Relaxed structures: WMoSe3Te

Sheets with different numbers of (001) layers were taken from layered WMoSe3Te, stacked as in the bulk. Indices refer to the conventional cell of the ordered crystal (Pmn21). Each sheet stands free in vacuum, and its atoms and in-plane lattice relaxed.

A sheet of WMoSe3Te (Pmn21), 1 layer, relaxed in PBE+D3(BJ) (VASP):
6
Lattice="5.7748 0 0 0 3.3381 0 0 0 16.5674" pbc="T T F"
Te 0.467 1.669 6.49
Se 3.357 0 6.724
Mo 5.265 0 8.388
W 2.413 1.669 8.39
Se 0.474 1.669 10.026
Se 3.353 0 10.066

A sheet of WMoSe3Te (Pmn21), 2 layers, relaxed in PBE+D3(BJ) (VASP):
12
Lattice="5.7703 0 0 0 3.3351 0 0 0 23.104" pbc="T T F"
Te 0.462 1.668 6.481
Se 3.355 0 6.71
Mo 5.256 0 8.38
W 2.411 1.668 8.375
Se 0.477 1.668 10.012
Se 3.341 0 10.057
Te 5.308 0 13.046
Se 2.417 1.668 13.265
W 3.359 0 14.936
Mo 0.514 1.668 14.938
Se 5.298 0 16.574
Se 2.423 1.668 16.614
